Relaxed structures: Lu2ScIn9

In Lu2ScIn9, every In atom was replaced by Al, Ga, Cd or Tl. Each began in the structure of Lu2ScIn9, and the atoms and the lattice relaxed within its symmetry.

Lu2ScCd9 (P-3m1), held on the lattice of Lu2ScIn9, relaxed in PBE (VASP):
{"group": "P-3m1", "cell": {"a": 6.474, "c": 8.0}, "sites": [["Cd", "3e", 0, 0.5, 0], ["Cd", "6i", 0.1649, 0.3298, 0.3284], ["Lu", "2d", "1/3", "2/3", 0.6619], ["Sc", "1a", 0, 0, 0]]}
